Relaxed structures: CaZnAs

In CaZnAs, every Zn atom was replaced by Cd or Hg. Each began in the structure of CaZnAs, and the atoms and the lattice relaxed within its symmetry.

CaZnAs (C2/m), relaxed in PBEsol (our DFT code):
{"group": "C2/m", "cell": {"a": 9.96, "b": 4.19, "c": 6.443, "beta": 100.35}, "sites": [["As", "4i", 0.1743, 0, 0.7478], ["Ca", "4i", 0.1206, 0, 0.2814], ["Zn", "4i", 0.1115, 0.5, 0.9332]]}

CaZnAs (C2/m), relaxed in LDA (GPAW):
{"group": "C2/m", "cell": {"a": 9.857, "b": 4.148, "c": 6.336, "beta": 100.32}, "sites": [["As", "4i", 0.1741, 0, 0.7487], ["Ca", "4i", 0.1208, 0, 0.2798], ["Zn", "4i", 0.1105, 0.5, 0.933]]}

CaZnAs (C2/m), relaxed in OFR2 (VASP):
{"group": "C2/m", "cell": {"a": 9.967, "b": 4.183, "c": 6.459, "beta": 100.38}, "sites": [["As", "4i", 0.1743, 0, 0.7478], ["Ca", "4i", 0.1211, 0, 0.2837], ["Zn", "4i", 0.1102, 0.5, 0.9326]]}

CaZnAs (C2/m), relaxed in HISS (our DFT code):
{"group": "C2/m", "cell": {"a": 10.04, "b": 4.199, "c": 6.63, "beta": 100.51}, "sites": [["As", "4i", 0.1747, 0, 0.7476], ["Ca", "4i", 0.1208, 0, 0.289], ["Zn", "4i", 0.1137, 0.5, 0.9344]]}

CaZnAs (C2/m), relaxed in PBEsol+D3 (SIESTA):
{"group": "C2/m", "cell": {"a": 9.879, "b": 4.133, "c": 6.387, "beta": 100.48}, "sites": [["As", "4i", 0.1748, 0, 0.7433], ["Ca", "4i", 0.1189, 0, 0.2812], ["Zn", "4i", 0.1094, 0.5, 0.9322]]}

CaCdAs (C2/m), relaxed in PBEsol (our DFT code):
{"group": "C2/m", "cell": {"a": 10.153, "b": 4.262, "c": 7.044, "beta": 101.42}, "sites": [["As", "4i", 0.1775, 0, 0.7234], ["Ca", "4i", 0.1188, 0, 0.3009], ["Cd", "4i", 0.1198, 0.5, 0.9339]]}

CaCdAs (C2/m), relaxed in r2SCAN (our DFT code):
{"group": "C2/m", "cell": {"a": 10.241, "b": 4.305, "c": 7.149, "beta": 101.36}, "sites": [["As", "4i", 0.1779, 0, 0.7251], ["Ca", "4i", 0.1199, 0, 0.3052], ["Cd", "4i", 0.1189, 0.5, 0.9339]]}

CaCdAs (C2/m), relaxed in OFR2 (VASP):
{"group": "C2/m", "cell": {"a": 10.152, "b": 4.262, "c": 7.085, "beta": 101.45}, "sites": [["As", "4i", 0.1779, 0, 0.7239], ["Ca", "4i", 0.1194, 0, 0.3045], ["Cd", "4i", 0.1189, 0.5, 0.9337]]}

CaCdAs (C2/m), relaxed in HISS (our DFT code):
{"group": "C2/m", "cell": {"a": 10.24, "b": 4.303, "c": 7.191, "beta": 101.32}, "sites": [["As", "4i", 0.1777, 0, 0.727], ["Ca", "4i", 0.1202, 0, 0.3078], ["Cd", "4i", 0.1203, 0.5, 0.9345]]}

CaHgAs (C2/m), relaxed in r2SCAN (our DFT code):
{"group": "C2/m", "cell": {"a": 10.307, "b": 4.357, "c": 6.984, "beta": 100.43}, "sites": [["As", "4i", 0.1783, 0, 0.7183], ["Ca", "4i", 0.1177, 0, 0.2885], ["Hg", "4i", 0.1115, 0.5, 0.9163]]}

CaHgAs (C2/m), relaxed in LDA (GPAW):
{"group": "C2/m", "cell": {"a": 10.127, "b": 4.277, "c": 6.796, "beta": 100.72}, "sites": [["As", "4i", 0.1785, 0, 0.7164], ["Ca", "4i", 0.116, 0, 0.284], ["Hg", "4i", 0.1143, 0.5, 0.92]]}

CaHgAs (C2/m), relaxed in OFR2 (VASP):
{"group": "C2/m", "cell": {"a": 10.222, "b": 4.323, "c": 6.931, "beta": 100.54}, "sites": [["As", "4i", 0.1789, 0, 0.7169], ["Ca", "4i", 0.1167, 0, 0.2882], ["Hg", "4i", 0.1126, 0.5, 0.9173]]}

CaHgAs (C2/m), relaxed in HISS (our DFT code):
{"group": "C2/m", "cell": {"a": 10.289, "b": 4.337, "c": 7.032, "beta": 100.44}, "sites": [["As", "4i", 0.1774, 0, 0.7223], ["Ca", "4i", 0.1186, 0, 0.2934], ["Hg", "4i", 0.113, 0.5, 0.92]]}

CaHgAs (C2/m), relaxed in PBEsol+D3 (SIESTA):
{"group": "C2/m", "cell": {"a": 10.159, "b": 4.235, "c": 6.714, "beta": 100.86}, "sites": [["As", "4i", 0.1789, 0, 0.7128], ["Ca", "4i", 0.1126, 0, 0.2776], ["Hg", "4i", 0.113, 0.5, 0.9189]]}

CaCdAs (C2/m), held on the lattice of CaZnAs, relaxed in HSE06 (our DFT code):
{"group": "C2/m", "cell": {"a": 10.063, "b": 4.22, "c": 6.628, "beta": 100.5}, "sites": [["As", "4i", 0.1804, 0, 0.7204], ["Ca", "4i", 0.1148, 0, 0.2923], ["Cd", "4i", 0.1183, 0.5, 0.9267]]}

CaCdAs (C2/m), held on the lattice of CaZnAs, relaxed in PBEsol (our DFT code):
{"group": "C2/m", "cell": {"a": 9.96, "b": 4.19, "c": 6.443, "beta": 100.34}, "sites": [["As", "4i", 0.1815, 0, 0.7177], ["Ca", "4i", 0.1131, 0, 0.2853], ["Cd", "4i", 0.1173, 0.5, 0.9237]]}

CaCdAs (C2/m), held on the lattice of CaZnAs, relaxed in r2SCAN (our DFT code):
{"group": "C2/m", "cell": {"a": 10.033, "b": 4.215, "c": 6.534, "beta": 100.32}, "sites": [["As", "4i", 0.1808, 0, 0.7201], ["Ca", "4i", 0.1145, 0, 0.2893], ["Cd", "4i", 0.1167, 0.5, 0.9248]]}

CaCdAs (C2/m), held on the lattice of CaZnAs, relaxed in OFR2 (VASP):
{"group": "C2/m", "cell": {"a": 9.968, "b": 4.183, "c": 6.458, "beta": 100.37}, "sites": [["As", "4i", 0.1816, 0, 0.7184], ["Ca", "4i", 0.1135, 0, 0.2874], ["Cd", "4i", 0.1164, 0.5, 0.9235]]}

CaCdAs (C2/m), held on the lattice of CaZnAs, relaxed in HISS (our DFT code):
{"group": "C2/m", "cell": {"a": 10.038, "b": 4.2, "c": 6.63, "beta": 100.51}, "sites": [["As", "4i", 0.1801, 0, 0.7217], ["Ca", "4i", 0.1151, 0, 0.2939], ["Cd", "4i", 0.1187, 0.5, 0.9277]]}
